Relaxed structures from a DFT study of O on Ge's site in GeSi (F-43m)

They can include metastable forms and reference structures, such as a clean host or a free molecule. Learned potentials proposed many of the starting structures, and made any amorphous part.

A periodic cell (Ge63OSi64, charge -2), relaxed in r2SCAN:
128
Lattice="-11.0936 0 11.0936 0 11.0936 11.0936 -11.0936 11.0936 0" pbc="T T T"
Ge -8.31 8.294 0.04
Ge -5.507 2.745 2.767
Ge -11.053 8.298 2.782
Si -4.149 4.165 4.149
Si -9.671 9.733 4.128
Si -12.433 12.501 4.093
Si -6.931 6.931 4.162
Ge -2.767 2.744 5.507
Ge -5.547 5.539 5.546
Ge -13.86 8.342 5.524
Ge -8.319 8.337 5.537
Ge -11.085 11.102 5.514
Ge -8.328 2.745 5.588
Ge -11.094 5.555 5.551
Si -6.943 4.165 6.943
Si -9.701 6.947 6.929
Si -4.162 6.931 6.931
Si -12.475 9.727 6.916
Si -6.919 9.714 6.92
Si -15.264 12.484 6.924
Si -9.698 12.483 6.913
Si -12.485 15.232 6.904
Ge -5.588 2.746 8.329
Ge -13.879 5.582 8.309
Ge -8.332 5.556 8.333
Ge -16.664 8.342 8.327
Ge -11.095 8.34 8.312
Ge -5.537 8.336 8.32
Ge -0.039 8.294 8.308
Ge -13.876 11.099 8.314
Ge -8.309 11.104 8.309
Ge -11.091 13.863 8.307
Ge -13.891 16.591 8.298
Ge -8.324 16.651 8.327
Si -9.713 4.16 9.714
Si -6.929 6.946 9.702
Si -12.483 6.955 9.705
Si -15.273 9.728 9.714
Si -9.701 9.722 9.701
Si -4.127 9.732 9.672
Si -12.486 12.485 9.702
Si -6.912 12.483 9.699
Si -15.283 15.232 9.703
Si -9.706 15.245 9.707
Si -12.512 17.974 9.675
Si -18.096 12.502 9.755
Ge -16.634 5.553 11.093
Ge -11.094 5.569 11.094
Ge -5.552 5.554 11.095
Ge -13.876 8.341 11.093
Ge -8.312 8.34 11.095
Ge -2.783 8.296 11.054
Ge -16.677 11.103 11.103
Ge -11.093 11.105 11.094
Ge -5.513 11.102 11.086
Ge -13.881 13.863 11.098
Ge -8.306 13.863 11.091
Ge -11.095 16.633 11.094
O -11.092 20.898 11.089
Ge -19.481 13.872 11.172
Si -20.996 12.355 12.285
Si -12.255 20.665 12.255
Si -4.092 12.502 12.433
Si -12.473 4.159 12.473
Si -15.258 6.947 12.486
Si -9.705 6.955 12.482
Si -18.061 9.732 12.517
Si -12.486 9.722 12.486
Si -6.915 9.726 12.475
Si -15.274 12.483 12.488
Si -9.701 12.485 12.486
Si -12.483 15.247 12.484
Si -6.904 15.232 12.485
Si -18.043 15.272 12.475
Si -15.249 18.033 12.468
Si -9.675 17.973 12.512
Ge -13.685 22.182 13.685
Ge -19.478 11.197 13.806
Ge -22.109 13.869 13.802
Ge -13.855 5.556 13.855
Ge -8.309 5.582 13.879
Ge -16.651 8.336 13.868
Ge -11.093 8.341 13.876
Ge -5.523 8.341 13.861
Ge -13.879 11.104 13.879
Ge -8.313 11.098 13.876
Ge -16.658 13.887 13.871
Ge -11.097 13.863 13.882
Ge -8.297 16.591 13.891
Ge -13.864 16.652 13.867
Si -18.042 12.475 15.24
Si -20.805 15.27 15.237
Si -12.467 18.035 15.249
Si -15.169 20.84 15.169
Si -12.485 6.947 15.258
Si -15.267 9.714 15.267
Si -9.714 9.727 15.273
Si -12.489 12.483 15.275
Si -6.924 12.483 15.264
Si -9.702 15.232 15.283
Si -15.253 15.261 15.252
Si -18.015 18.066 15.266
Ge -11.093 5.552 16.634
Ge -16.64 11.128 16.64
Ge -19.41 13.888 16.624
Ge -16.641 16.655 16.641
Ge -16.641 22.168 16.641
Ge -13.868 8.336 16.651
Ge -8.327 8.341 16.665
Ge -11.102 11.103 16.676
Ge -13.871 13.887 16.658
Si -15.238 12.474 18.042
Si -18.03 15.263 18.03
Si -12.476 15.273 18.042
Si -20.813 18.03 18.03
Si -15.266 18.066 18.015
Si -12.516 9.732 18.061
Si -9.755 12.503 18.097
Si -18.112 20.84 18.112
Ge -16.624 13.888 19.41
Ge -13.805 11.197 19.479
Ge -11.173 13.873 19.48
Ge -19.597 22.183 19.596
Si -15.237 15.271 20.805
Si -18.029 18.032 20.814
Si -12.284 12.356 20.996
Si -21.02 20.66 21.019
Ge -13.802 13.87 22.109

A periodic cell (Ge63OSi64, charge -1, atomic moments summing to 0.5 μB), relaxed in r2SCAN:
128
Lattice="-11.0936 0 11.0936 0 11.0936 11.0936 -11.0936 11.0936 0" pbc="T T T"
Ge -5.542 5.552 0.008
Ge -5.508 2.747 2.774
Ge -11.057 8.275 2.78
Si -9.693 9.728 4.119
Si -12.449 12.491 4.098
Si -4.153 4.173 4.153
Si -6.934 6.935 4.159
Ge -2.774 2.747 5.507
Ge -5.547 5.552 5.546
Ge -0.008 5.551 5.542
Ge -13.859 8.337 5.525
Ge -8.317 8.35 5.525
Ge -11.09 11.104 5.515
Ge -8.321 2.747 5.587
Ge -11.085 5.552 5.552
Si -6.94 4.173 6.94
Si -4.16 6.934 6.934
Si -9.702 6.965 6.918
Si -12.478 9.727 6.916
Si -6.92 9.719 6.92
Si -15.266 12.482 6.922
Si -9.701 12.482 6.912
Si -12.487 15.225 6.904
Ge -5.588 2.747 8.321
Ge -2.801 5.491 8.294
Ge -13.877 5.588 8.311
Ge -8.313 5.592 8.312
Ge -16.663 8.336 8.329
Ge -11.094 8.347 8.312
Ge -5.526 8.35 8.317
Ge -0.037 8.274 8.311
Ge -13.876 11.101 8.312
Ge -8.309 11.107 8.309
Ge -11.093 13.859 8.307
Ge -8.32 16.631 8.319
Ge -11.122 2.814 8.363
Si -9.694 4.21 9.695
Si -12.484 6.964 9.704
Si -6.918 6.964 9.702
Si -15.272 9.727 9.709
Si -9.701 9.727 9.7
Si -4.119 9.728 9.693
Si -18.09 12.492 9.739
Si -12.486 12.482 9.701
Si -6.912 12.483 9.7
Si -15.283 15.225 9.701
Si -9.705 15.237 9.704
Si -12.512 17.957 9.675
Ge -13.828 2.813 11.066
Ge -8.363 2.814 11.122
Ge -11.094 5.583 11.093
Ge -5.552 5.552 11.085
Ge -13.877 8.348 11.094
Ge -8.312 8.347 11.094
Ge -2.781 8.275 11.057
Ge -16.674 11.104 11.098
Ge -11.094 11.106 11.094
Ge -5.515 11.104 11.09
Ge -13.881 13.859 11.095
Ge -8.307 13.859 11.093
Ge -11.094 16.622 11.094
Ge -8.312 19.367 11.13
O -11.093 20.984 11.089
Si -21.014 12.484 12.268
Si -12.251 20.645 12.251
Si -4.098 12.492 12.449
Si -12.492 4.208 12.491
Si -15.268 6.964 12.485
Si -9.704 6.964 12.483
Si -18.068 9.728 12.494
Si -12.487 9.726 12.487
Si -6.916 9.726 12.478
Si -15.274 12.482 12.487
Si -9.701 12.482 12.486
Si -12.482 15.237 12.482
Si -6.904 15.225 12.486
Si -18.04 15.28 12.482
Si -15.251 18.017 12.476
Si -9.675 17.957 12.512
Ge -13.686 22.165 13.685
Ge -11.067 2.813 13.827
Ge -19.528 11.174 13.754
Ge -13.874 5.591 13.874
Ge -8.312 5.588 13.876
Ge -16.662 8.349 13.871
Ge -11.094 8.347 13.876
Ge -5.525 8.336 13.858
Ge -13.879 11.107 13.879
Ge -8.312 11.101 13.876
Ge -16.661 13.884 13.866
Ge -11.095 13.859 13.881
Ge -13.868 16.631 13.867
Ge -8.294 16.585 13.894
Si -18.069 12.477 15.212
Si -20.799 15.279 15.24
Si -15.172 20.829 15.172
Si -12.485 6.964 15.269
Si -15.267 9.719 15.267
Si -9.709 9.726 15.272
Si -12.487 12.482 15.275
Si -6.922 12.481 15.266
Si -9.701 15.225 15.283
Si -15.26 15.252 15.259
Si -12.478 18.018 15.251
Si -18.015 18.064 15.266
Ge -16.641 11.13 16.64
Ge -19.415 13.883 16.62
Ge -16.641 16.654 16.64
Ge -16.64 22.165 16.641
Ge -13.871 8.349 16.662
Ge -8.329 8.336 16.663
Ge -11.098 11.104 16.673
Ge -13.866 13.883 16.66
Si -18.022 15.251 18.021
Si -12.482 15.279 18.04
Si -20.804 18.017 18.029
Si -15.267 18.064 18.014
Si -12.495 9.729 18.068
Si -15.212 12.477 18.068
Si -9.74 12.492 18.09
Si -18.108 20.829 18.108
Ge -16.62 13.883 19.415
Ge -13.755 11.175 19.527
Ge -19.595 22.166 19.594
Si -15.241 15.28 20.798
Si -18.029 18.017 20.803
Si -12.268 12.485 21.015
Si -21.026 20.643 21.025

A periodic cell (Ge26OSi27, charge -2), relaxed in r2SCAN:
54
Lattice="-8.3202 0 8.3202 0 8.3202 8.3202 -8.3202 8.3202 0" pbc="T T T"
O -8.51 7.872 1.023
Ge -2.829 0.008 2.829
Ge -5.529 2.837 2.773
Ge -8.303 5.508 2.91
Si -9.697 9.747 4.131
Si -4.139 4.229 4.186
Si -6.872 7.008 4.159
Ge -8.313 2.816 5.537
Ge -2.719 2.835 5.548
Ge -8.334 8.326 5.541
Ge -5.527 5.603 5.587
Si -6.907 4.168 6.94
Si -9.711 6.938 6.945
Si -12.434 9.71 6.871
Si -6.944 9.727 6.938
Si -4.112 6.96 6.995
Si -9.678 12.555 6.96
Ge -14.056 10.82 8.246
Ge -11.108 2.864 8.333
Ge -8.341 5.52 8.332
Ge -13.892 5.675 8.343
Ge -11.105 8.321 8.335
Ge -5.552 8.339 8.341
Ge -8.312 11.125 8.343
Ge -11.106 13.848 8.408
Si -7.797 0.804 8.494
Si -6.942 6.925 9.708
Si -9.71 9.726 9.716
Si -4.155 9.749 9.71
Si -12.598 12.322 9.674
Si -6.938 12.554 9.722
Si -9.721 4.189 9.786
Si -12.524 7.035 9.797
Si -9.702 15.219 9.929
Ge -8.305 2.535 10.81
Ge -13.985 8.539 11.008
Ge -11.094 5.635 11.118
Ge -8.31 8.335 11.105
Ge -11.135 11.055 11.128
Ge -13.926 13.768 11.07
Si -15.356 12.374 12.404
Si -12.515 15.186 12.429
Si -9.687 6.98 12.542
Si -12.478 9.64 12.539
Si -6.911 9.751 12.47
Si -9.744 12.454 12.508
Ge -5.485 8.315 13.792
Ge -13.881 11.102 13.85
Ge -16.573 13.949 13.917
Ge -11.123 13.862 13.888
Ge -10.989 8.383 14.002
Si -12.558 12.527 15.278
Si -15.224 15.533 15.338
Si -9.575 9.825 15.385

A periodic cell (Ge26OSi27), relaxed in r2SCAN:
54
Lattice="-8.3202 0 8.3202 0 8.3202 8.3202 -8.3202 8.3202 0" pbc="T T T"
Ge -5.524 5.481 0.043
Ge -5.503 2.728 2.819
Si -6.957 7.009 4.086
Si -9.721 9.729 4.089
Si -4.169 4.222 4.153
Ge -2.834 2.73 5.486
Ge -0.058 5.482 5.509
Ge -11.097 5.578 5.544
Ge -5.509 5.692 5.491
Ge -8.332 8.367 5.508
Ge -8.264 2.861 5.594
Si -6.904 4.34 6.886
Si -9.729 7.008 6.913
Si -4.104 7.01 6.941
Si -12.552 9.727 6.918
Si -6.932 9.726 6.919
Si -9.761 12.404 6.88
Ge -5.608 2.864 8.246
Ge -2.813 5.482 8.261
Ge -8.328 5.65 8.313
Ge -11.134 8.368 8.309
Ge -5.522 8.367 8.319
Ge -8.329 11.092 8.312
O -8.33 15.426 8.312
Ge -11.049 2.86 8.381
Si -15.633 9.861 9.327
Si -9.495 15.061 9.479
Si -9.755 4.341 9.738
Si -12.555 7.01 9.685
Si -6.928 7.008 9.714
Si -9.723 9.726 9.709
Si -4.103 9.724 9.711
Si -6.896 12.403 9.745
Si -12.517 12.482 9.719
Ge -14.052 8.443 10.909
Ge -8.393 2.867 11.032
Ge -10.968 16.584 10.958
Ge -5.557 5.582 11.085
Ge -11.152 5.692 11.132
Ge -8.324 8.367 11.121
Ge -11.117 11.096 11.102
Ge -8.279 13.8 11.117
Si -15.242 12.483 12.446
Si -9.701 7.008 12.539
Si -12.492 9.689 12.47
Si -6.932 9.725 12.54
Si -9.731 12.481 12.502
Si -12.485 15.286 12.475
Ge -13.859 11.097 13.845
Ge -10.929 8.438 14.032
Ge -14.004 16.582 13.992
Si -12.457 12.481 15.231
Si -15.481 15.061 15.468
Si -9.342 9.853 15.621

A periodic cell (Ge26OSi27), relaxed in HSE06:
54
Lattice="-8.3202 0 8.3202 0 8.3202 8.3202 -8.3202 8.3202 0" pbc="T T T"
Si -6.939 6.935 4.093
Si -9.703 9.673 4.113
Si -4.153 4.16 4.154
Ge -5.504 5.611 5.503
Ge -8.312 8.295 5.514
Ge -11.118 11.021 5.504
Ge -5.525 11.035 5.528
Ge -8.322 13.779 5.536
Ge -8.268 2.795 5.562
Si -6.89 4.242 6.89
Si -9.708 6.936 6.917
Si -4.093 6.933 6.942
Si -12.51 9.673 6.918
Si -6.919 9.664 6.921
Si -9.723 12.386 6.903
O -8.318 0.961 8.317
Ge -5.558 2.794 8.264
Ge -8.312 5.562 8.313
Ge -11.112 8.296 8.312
Ge -5.513 8.295 8.314
Ge -8.312 11.037 8.313
Ge -11.089 13.779 8.302
Ge -5.532 13.781 8.327
Ge -11.066 2.796 8.36
Si -15.49 9.818 9.454
Si -9.598 15.112 9.598
Si -9.734 4.243 9.735
Si -12.532 6.937 9.688
Si -6.916 6.935 9.709
Si -9.705 9.665 9.706
Si -4.115 9.675 9.706
Si -12.486 12.424 9.72
Si -6.904 12.391 9.723
Ge -14.013 8.363 10.934
Ge -11 16.563 10.999
Ge -8.356 2.796 11.066
Ge -11.123 5.608 11.122
Ge -8.311 8.296 11.112
Ge -11.098 11.034 11.102
Ge -5.506 11.025 11.118
Ge -13.863 13.837 11.082
Ge -8.302 13.781 11.093
Si -9.683 6.931 12.531
Si -12.469 9.63 12.478
Si -6.921 9.678 12.509
Si -15.226 12.426 12.46
Si -9.717 12.427 12.489
Si -12.474 15.214 12.471
Ge -11.082 13.841 13.862
Ge -13.947 16.565 13.944
Ge -10.926 8.35 14.019
Si -12.457 12.428 15.227
Si -15.344 15.11 15.347
Si -9.457 9.812 15.492

A periodic cell (Ge26OSi27, charge -1, net moment 1 μB), relaxed in HSE06:
54
Lattice="-8.3202 0 8.3202 0 8.3202 8.3202 -8.3202 8.3202 0" pbc="T T T"
Ge -5.508 5.497 0.02
Ge -5.497 2.727 2.794
Ge -8.274 5.496 2.784
Si -4.16 4.222 4.134
Si -6.921 7.018 4.061
Si -9.704 9.73 4.064
Ge -2.819 2.729 5.472
Ge -0.045 5.496 5.486
Ge -11.095 5.578 5.518
Ge -5.513 5.674 5.487
Ge -8.321 8.356 5.485
Ge -8.301 2.829 5.589
Si -6.896 4.291 6.871
Si -9.715 6.995 6.897
Si -4.086 7.02 6.894
Si -12.548 9.732 6.908
Si -6.92 9.723 6.897
Si -9.75 12.422 6.865
Ge -2.809 5.498 8.248
Ge -11.024 2.828 8.312
Ge -5.614 2.827 8.278
Ge -8.317 5.617 8.294
Ge -11.128 8.355 8.291
Ge -5.509 8.355 8.297
Ge -8.318 11.094 8.295
O -8.323 15.402 8.29
Si -15.613 9.756 9.325
Si -9.486 15.066 9.461
Si -9.741 4.292 9.715
Si -12.552 7.02 9.694
Si -6.921 6.995 9.693
Si -9.717 9.723 9.692
Si -4.087 9.729 9.68
Si -6.887 12.423 9.726
Si -12.504 12.48 9.694
Ge -14.027 8.499 10.907
Ge -10.957 16.581 10.933
Ge -8.336 2.831 11.001
Ge -5.54 5.578 11.072
Ge -11.126 5.673 11.1
Ge -8.316 8.356 11.104
Ge -11.111 11.095 11.09
Si -15.239 12.482 12.429
Si -9.717 7.017 12.525
Si -12.478 9.668 12.454
Si -6.933 9.731 12.524
Si -9.715 12.482 12.482
Si -12.478 15.303 12.456
Ge -13.844 11.094 13.821
Ge -10.931 8.496 14
Ge -14 16.584 13.976
Si -12.451 12.48 15.216
Si -15.472 15.067 15.448
Si -9.347 9.757 15.584

A periodic cell (Ge26OSi27, charge -2), relaxed in HSE06:
54
Lattice="-8.3202 0 8.3202 0 8.3202 8.3202 -8.3202 8.3202 0" pbc="T T T"
Ge -5.503 5.515 0.046
Ge -5.498 2.733 2.82
Ge -8.274 5.515 2.817
Si -6.902 7.015 4.109
Si -9.685 9.736 4.106
Si -4.153 4.215 4.168
Ge -2.807 2.732 5.516
Ge -0.033 5.514 5.521
Ge -11.094 5.572 5.546
Ge -5.524 5.64 5.537
Ge -8.315 8.347 5.529
Ge -8.344 2.791 5.629
Si -6.9 4.233 6.916
Si -9.706 6.974 6.936
Si -4.094 7.015 6.915
Si -6.916 9.729 6.931
Si -9.741 12.439 6.901
Si -12.536 9.733 6.957
Ge -11.009 2.786 8.295
Ge -2.799 5.515 8.288
Ge -8.312 5.582 8.329
Ge -11.112 8.346 8.327
Ge -5.513 8.346 8.33
Ge -8.312 11.104 8.329
O -8.311 15.329 8.329
Ge -5.617 2.784 8.362
Si -15.57 9.632 9.397
Si -9.48 15.087 9.498
Si -9.725 4.233 9.74
Si -12.534 7.016 9.74
Si -6.919 6.975 9.721
Si -9.709 9.73 9.725
Si -4.089 9.734 9.7
Si -12.499 12.484 9.718
Si -6.883 12.442 9.756
Ge -8.279 2.789 11.027
Ge -13.989 8.515 10.974
Ge -10.954 16.598 10.97
Ge -11.104 5.64 11.117
Ge -8.31 8.347 11.128
Ge -11.104 11.104 11.123
Ge -13.849 13.896 11.112
Si -9.724 7.014 12.545
Si -12.47 9.668 12.491
Si -6.939 9.737 12.55
Si -15.243 12.486 12.464
Si -9.698 12.486 12.513
Si -12.471 15.314 12.489
Ge -13.838 11.104 13.856
Ge -10.955 8.51 14.004
Ge -13.99 16.598 14.005
Si -12.445 12.484 15.262
Si -15.462 15.086 15.478
Si -9.378 9.639 15.576

A periodic cell (Ge26OSi27, charge -4), relaxed in HSE06:
54
Lattice="-8.3202 0 8.3202 0 8.3202 8.3202 -8.3202 8.3202 0" pbc="T T T"
Si -4.142 4.236 4.091
Si -6.895 7.001 4.056
Si -9.693 9.71 4.089
Ge -2.748 2.809 5.473
Ge -5.513 5.629 5.506
Ge -8.297 8.33 5.503
Si -6.939 4.17 6.784
Si -4.053 7.02 6.848
Si -9.691 6.936 6.898
Si -12.474 9.748 6.864
Si -6.885 9.714 6.903
Si -9.689 12.517 6.892
Ge -5.572 2.798 8.245
Ge -8.298 5.51 8.273
Ge -2.868 5.465 8.288
Ge -11.094 8.339 8.274
Ge -5.488 8.307 8.3
Ge -8.298 11.107 8.281
O -1.176 8.046 8.841
Si -15.399 9.662 9.39
Si -9.753 4.156 9.65
Si -6.908 12.569 9.621
Si -6.911 6.92 9.667
Si -12.532 6.981 9.659
Si -9.685 9.716 9.682
Si -4.086 9.752 9.653
Si -12.505 12.396 9.703
Si -9.961 15.156 9.795
Ge -8.29 2.756 10.98
Ge -11.059 5.635 11.039
Ge -13.898 8.483 10.979
Ge -5.516 11.143 10.999
Ge -8.323 13.912 11.025
Ge -8.274 8.325 11.074
Ge -11.058 11.076 11.129
Ge -13.875 13.822 11.092
Ge -11.233 16.599 11.196
Si -6.912 9.813 12.42
Si -9.711 7.012 12.498
Si -15.259 12.43 12.488
Si -9.587 12.457 12.48
Si -12.361 9.608 12.551
Si -12.551 15.206 12.582
Ge -8.27 5.613 13.859
Ge -5.619 8.342 13.857
Ge -8.403 10.925 13.943
Ge -13.766 11.086 13.855
Ge -11.061 13.786 13.867
Ge -10.734 8.549 14.099
Si -15.45 15.535 15.337
Si -12.37 12.397 15.352
Si -8.761 9.01 15.997
Ge -10.814 10.851 16.498
Ge -13.903 13.959 16.485

A periodic cell (Ge26OSi27, charge -3, net moment 1 μB), relaxed in HSE06:
54
Lattice="-8.3202 0 8.3202 0 8.3202 8.3202 -8.3202 8.3202 0" pbc="T T T"
Ge -5.516 5.515 0.021
Ge -5.499 2.727 2.819
Ge -8.3 5.513 2.808
Si -6.913 7.012 4.093
Si -9.693 9.734 4.091
Si -4.153 4.215 4.167
Ge -2.805 2.728 5.515
Ge -5.521 5.652 5.532
Ge -8.321 8.346 5.522
Ge -8.326 13.836 5.533
Ge -8.34 2.784 5.635
Si -6.895 4.237 6.911
Si -9.712 6.969 6.928
Si -4.081 7.011 6.925
Si -12.548 9.731 6.946
Si -6.914 9.722 6.931
Si -9.737 12.445 6.903
Ge -11.005 2.783 8.298
Ge -8.312 5.583 8.328
Ge -11.118 8.345 8.32
Ge -5.505 8.345 8.336
Ge -8.311 11.098 8.329
Ge -11.109 13.833 8.312
O -8.313 15.354 8.333
Ge -5.619 2.78 8.357
Si -15.608 9.633 9.353
Si -9.488 15.14 9.504
Si -9.729 4.237 9.744
Si -12.547 7.012 9.728
Si -6.913 6.969 9.728
Si -9.709 9.721 9.726
Si -4.075 9.732 9.71
Si -12.501 12.474 9.715
Si -6.886 12.447 9.755
Ge -14.015 8.524 10.946
Ge -8.283 2.783 11.022
Ge -10.938 16.566 10.957
Ge -11.107 5.652 11.119
Ge -8.303 8.346 11.137
Ge -11.11 11.091 11.129
Ge -13.836 13.895 11.125
Si -12.471 9.638 12.49
Si -15.246 12.477 12.462
Si -9.696 12.475 12.517
Si -12.471 15.356 12.485
Si -9.714 7.011 12.56
Si -6.929 9.734 12.565
Ge -13.832 11.092 13.851
Ge -11.109 13.894 13.851
Ge -10.931 8.521 14.03
Ge -14.002 16.564 14.019
Si -12.444 12.476 15.264
Si -15.46 15.148 15.477
Si -9.338 9.638 15.621

A periodic cell (Ge26OSi27), relaxed in DD-RSH-CAM:
54
Lattice="-8.3202 0 8.3202 0 8.3202 8.3202 -8.3202 8.3202 0" pbc="T T T"
Ge -5.506 2.704 2.801
Si -6.943 6.937 4.094
Si -9.704 9.674 4.114
Si -4.153 4.163 4.153
Ge -5.502 5.614 5.501
Ge -8.313 8.297 5.516
Ge -11.12 11.021 5.503
Ge -5.523 11.032 5.527
Ge -8.32 13.778 5.538
Ge -8.266 2.79 5.568
Si -6.891 4.249 6.89
Si -9.708 6.936 6.916
Si -4.093 6.935 6.945
Si -12.508 9.672 6.918
Si -6.92 9.667 6.921
Si -9.723 12.386 6.901
O -8.316 0.941 8.317
Ge -5.563 2.789 8.261
Ge -8.312 5.565 8.313
Ge -11.109 8.297 8.311
Ge -5.514 8.298 8.315
Ge -8.312 11.04 8.313
Ge -11.088 13.778 8.303
Ge -5.534 13.782 8.324
Ge -11.06 2.79 8.361
Si -15.504 9.805 9.439
Si -9.603 15.124 9.602
Si -9.735 4.249 9.735
Si -12.531 6.94 9.684
Si -6.916 6.936 9.708
Si -9.703 9.666 9.705
Si -4.117 9.677 9.706
Si -12.49 12.421 9.722
Si -6.903 12.389 9.722
Ge -14.021 8.364 10.925
Ge -11.003 16.566 11.001
Ge -8.359 2.792 11.059
Ge -11.125 5.614 11.124
Ge -8.31 8.296 11.11
Ge -11.097 11.031 11.102
Ge -13.863 13.838 11.082
Ge -8.303 13.781 11.091
Si -9.679 6.934 12.532
Si -12.469 9.622 12.477
Si -6.922 9.677 12.509
Si -15.224 12.422 12.456
Si -9.717 12.425 12.492
Si -12.474 15.218 12.471
Ge -11.083 13.841 13.862
Ge -13.945 16.565 13.942
Ge -10.918 8.353 14.027
Si -12.453 12.426 15.227
Si -15.343 15.124 15.345
Si -9.442 9.799 15.507

A periodic cell (Ge26OSi27, charge -1, net moment 1 μB), relaxed in DD-RSH-CAM:
54
Lattice="-8.3202 0 8.3202 0 8.3202 8.3202 -8.3202 8.3202 0" pbc="T T T"
Ge -5.511 5.495 0.02
Ge -5.494 2.723 2.798
Ge -8.273 5.494 2.781
Si -4.159 4.222 4.134
Si -6.928 7.019 4.064
Si -9.704 9.728 4.066
Ge -2.823 2.724 5.47
Ge -0.044 5.495 5.489
Ge -11.097 5.581 5.515
Ge -5.51 5.677 5.484
Ge -8.323 8.357 5.49
Ge -8.296 2.828 5.591
Si -6.895 4.299 6.872
Si -9.717 6.992 6.896
Si -4.09 7.02 6.901
Si -12.548 9.726 6.908
Si -6.923 9.727 6.899
Si -9.752 12.415 6.861
Ge -2.804 5.496 8.247
Ge -11.022 2.825 8.316
Ge -5.614 2.824 8.274
Ge -8.318 5.619 8.294
Ge -11.122 8.357 8.29
Ge -5.514 8.357 8.298
Ge -8.318 11.097 8.295
O -8.323 15.413 8.29
Si -15.613 9.746 9.322
Si -9.475 15.074 9.451
Si -9.741 4.299 9.716
Si -12.549 7.021 9.686
Si -6.92 6.992 9.692
Si -9.714 9.727 9.69
Si -4.089 9.725 9.681
Si -6.885 12.416 9.728
Si -12.508 12.483 9.695
Ge -14.028 8.496 10.906
Ge -10.949 16.578 10.926
Ge -8.339 2.828 10.999
Ge -5.539 5.582 11.075
Ge -11.129 5.677 11.102
Ge -8.314 8.356 11.098
Ge -11.109 11.097 11.088
Si -15.239 12.483 12.426
Si -9.71 7.018 12.522
Si -12.478 9.671 12.454
Si -6.933 9.726 12.523
Si -9.716 12.483 12.484
Si -12.478 15.312 12.455
Ge -13.846 11.097 13.823
Ge -10.931 8.492 14.001
Ge -14.008 16.577 13.983
Si -12.448 12.482 15.216
Si -15.481 15.074 15.459
Si -9.348 9.748 15.583

A periodic cell (Ge26OSi27, charge -2), relaxed in DD-RSH-CAM:
54
Lattice="-8.3202 0 8.3202 0 8.3202 8.3202 -8.3202 8.3202 0" pbc="T T T"
Ge -5.502 5.516 0.045
Ge -5.496 2.731 2.821
Ge -8.274 5.516 2.818
Si -6.903 7.02 4.106
Si -9.687 9.733 4.104
Si -4.153 4.217 4.168
Ge -2.809 2.73 5.514
Ge -0.032 5.515 5.52
Ge -11.094 5.573 5.545
Ge -5.522 5.646 5.535
Ge -8.316 8.347 5.53
Ge -8.344 2.786 5.633
Si -6.898 4.236 6.914
Si -9.705 6.974 6.936
Si -4.091 7.019 6.916
Si -6.917 9.731 6.932
Si -9.742 12.439 6.899
Si -12.538 9.731 6.955
Ge -11.004 2.78 8.295
Ge -2.8 5.516 8.289
Ge -8.312 5.58 8.329
Ge -11.111 8.346 8.327
Ge -5.513 8.347 8.33
Ge -8.312 11.106 8.329
O -8.311 15.335 8.329
Ge -5.621 2.778 8.362
Si -15.588 9.624 9.38
Si -9.473 15.093 9.492
Si -9.727 4.236 9.741
Si -12.537 7.021 9.739
Si -6.92 6.975 9.72
Si -9.708 9.731 9.724
Si -4.087 9.731 9.702
Si -12.501 12.482 9.719
Si -6.882 12.441 9.757
Ge -8.28 2.784 11.022
Ge -13.999 8.524 10.963
Ge -10.948 16.589 10.965
Ge -11.106 5.646 11.118
Ge -8.309 8.347 11.127
Ge -11.105 11.102 11.124
Ge -13.849 13.897 11.113
Si -9.723 7.018 12.548
Si -12.47 9.662 12.491
Si -15.242 12.484 12.462
Si -9.699 12.484 12.515
Si -12.471 15.318 12.489
Si -6.937 9.734 12.552
Ge -13.837 11.102 13.855
Ge -10.945 8.519 14.014
Ge -13.995 16.589 14.011
Si -12.443 12.482 15.261
Si -15.468 15.092 15.485
Si -9.36 9.631 15.593

A periodic cell (Ge26OSi27, charge -4), relaxed in DD-RSH-CAM:
54
Lattice="-8.3202 0 8.3202 0 8.3202 8.3202 -8.3202 8.3202 0" pbc="T T T"
Si -4.142 4.238 4.091
Si -6.894 7.003 4.054
Si -9.691 9.71 4.086
Ge -2.746 2.809 5.471
Ge -5.514 5.631 5.508
Ge -8.297 8.329 5.503
Si -6.944 4.168 6.782
Si -4.048 7.027 6.844
Si -9.691 6.937 6.898
Si -12.473 9.749 6.862
Si -6.885 9.715 6.903
Si -9.687 12.518 6.891
Ge -5.574 2.797 8.245
Ge -8.3 5.507 8.272
Ge -2.869 5.466 8.285
Ge -11.095 8.339 8.274
Ge -5.487 8.306 8.299
Ge -8.299 11.106 8.281
O -1.18 8.049 8.842
Si -15.405 9.656 9.385
Si -9.757 4.156 9.649
Si -4.084 9.754 9.65
Si -6.909 12.572 9.617
Si -6.911 6.918 9.666
Si -12.536 6.982 9.657
Si -9.686 9.716 9.682
Si -12.504 12.394 9.704
Si -9.959 15.162 9.789
Ge -8.288 2.754 10.976
Ge -11.06 5.639 11.04
Ge -13.9 8.489 10.977
Ge -5.515 11.146 10.997
Ge -8.323 13.915 11.022
Ge -8.273 8.323 11.074
Ge -11.056 11.075 11.133
Ge -13.875 13.82 11.092
Ge -2.916 8.279 11.197
Si -6.912 9.813 12.42
Si -9.71 7.017 12.501
Si -15.259 12.428 12.489
Si -9.58 12.454 12.484
Si -12.357 9.605 12.553
Si -12.552 15.202 12.586
Ge -8.266 5.615 13.861
Ge -5.624 8.339 13.862
Ge -13.762 11.085 13.856
Ge -11.057 13.781 13.868
Ge -8.411 10.908 13.953
Ge -10.723 8.561 14.107
Si -15.462 15.54 15.346
Si -12.365 12.395 15.357
Si -8.771 9.008 16.003
Ge -10.805 10.843 16.492
Ge -13.905 13.961 16.477
